Relaxed structures: Ga3Al4As4Sb3

In Ga3Al4As4Sb3, one Al atom in 12 (site 3 of 4) was replaced by Zn or Sn. All runs used one cell of 42 atoms, in which the atoms and the lattice relaxed.

Ga3Al4As4Sb3 (Cm), relaxed in PBEsol (VASP):
{"group": "Cm", "cell": {"a": 7.186, "b": 4.149, "c": 23.881, "beta": 95.76}, "sites": [["Al", "2a", 0.2141, 0.5, 0.1424], ["Al", "2a", 0.2848, 0, 0.8543], ["Al", "2a", 0.3554, 0.5, 0.5662], ["Al", "2a", 0.4261, 0, 0.2782], ["As", "2a", 0.037, 0, 0.111], ["As", "2a", 0.1076, 0.5, 0.8229], ["As", "2a", 0.1782, 0, 0.5347], ["As", "2a", 0.2488, 0.5, 0.2464], ["Ga", "2a", 0.0026, 0, 0.0076], ["Ga", "2a", 0.0732, 0.5, 0.7195], ["Ga", "2a", 0.1438, 0, 0.4314], ["Sb", "2a", 0.3222, 0, 0.9666], ["Sb", "2a", 0.3928, 0.5, 0.6784], ["Sb", "2a", 0.4634, 0, 0.3904]]}

Zn substituting for Al (site 3 of 4) in Ga3Al4As4Sb3 (Cm), 1 in 12, relaxed in PBEsol (VASP):
42
Lattice="-0.0006 7.1582 -0.0012 6.1988 -3.5796 -0.0012 -2.0593 -1.189 -23.8514" pbc="T T T"
Ga 2.077 -1.191 -23.617
Ga 0.004 2.389 -23.617
Ga 4.14 2.394 -23.618
As 2.078 -1.193 -21.186
As 0 2.386 -21.186
As 4.138 2.396 -21.187
Al 0.016 -0.001 -20.402
Al 4.139 0.014 -20.403
Al 2.063 3.578 -20.403
As 0 0.006 -17.958
As 4.138 -0.003 -17.96
As 2.076 3.585 -17.959
Zn 4.139 -2.383 -17.296
Al 2.072 1.196 -17.303
Al 0.005 4.776 -17.303
Sb 4.135 -2.385 -14.647
Sb 2.069 1.194 -14.592
Sb 0.002 4.774 -14.592
Ga 2.096 -1.203 -13.568
Ga -0.016 2.377 -13.57
Ga 4.139 2.416 -13.569
As 2.064 -1.192 -11.104
As 0.003 2.388 -11.105
As 4.133 2.383 -11.105
Al -0.001 0.002 -10.36
Al 4.134 -0.002 -10.361
Al 2.068 3.58 -10.361
Sb 0.001 0.002 -7.68
Sb 4.134 -0.001 -7.681
Sb 2.067 3.58 -7.681
Ga 4.133 -2.386 -6.67
Ga 2.068 1.193 -6.673
Ga 0.001 4.774 -6.673
As 4.133 -2.386 -4.219
As 2.069 1.193 -4.221
As 0.001 4.774 -4.221
Al 2.068 -1.192 -3.458
Al 0.002 2.387 -3.465
Al 4.134 2.387 -3.46
Sb 2.066 -1.193 -0.792
Sb 0 2.386 -0.802
Sb 4.132 2.386 -0.793

Sn substituting for Al (site 3 of 4) in Ga3Al4As4Sb3 (Cm), 1 in 12, spin-polarized, relaxed in PBEsol (VASP):
42
Lattice="-0.0002 7.2288 0.0003 6.2602 -3.6146 0.0003 -2.0886 -1.2059 -23.808" pbc="T T T"
Ga 2.096 -1.211 -23.653
Ga -0.011 2.403 -23.652
Ga 4.172 2.42 -23.652
As 2.104 -1.215 -21.19
As -0.017 2.4 -21.189
As 4.174 2.43 -21.189
Al 0.025 -0.014 -20.462
Al 4.173 0.029 -20.462
Al 2.063 3.601 -20.459
As 0.181 -0.111 -17.999
As 4.168 0.212 -17.998
As 1.902 3.508 -17.995
Sn 4.173 -2.41 -17.267
Al 2.083 1.203 -17.156
Al -0.004 4.817 -17.156
Sb 2.084 1.203 -14.494
Sb -0.003 4.818 -14.494
Sb 4.171 -2.411 -14.411
Ga 2.064 -1.196 -13.501
Ga 0.017 2.419 -13.502
Ga 4.17 2.385 -13.501
As 2.081 -1.205 -11.041
As 0 2.41 -11.042
As 4.17 2.404 -11.041
Al -0.005 0 -10.302
Al 4.171 -0.005 -10.301
Al 2.086 3.614 -10.301
Sb 0.001 0.003 -7.636
Sb 4.176 -0.001 -7.636
Sb 2.088 3.615 -7.636
Ga 4.173 -2.41 -6.668
Ga 2.09 1.204 -6.672
Ga 0.001 4.822 -6.672
As 4.17 -2.412 -4.209
As 2.089 1.203 -4.212
As 0 4.822 -4.212
Al 2.086 -1.205 -3.469
Al 0 2.41 -3.488
Al 4.173 2.409 -3.468
Sb 2.087 -1.204 -0.797
Sb 0.001 2.41 -0.827
Sb 4.174 2.41 -0.797
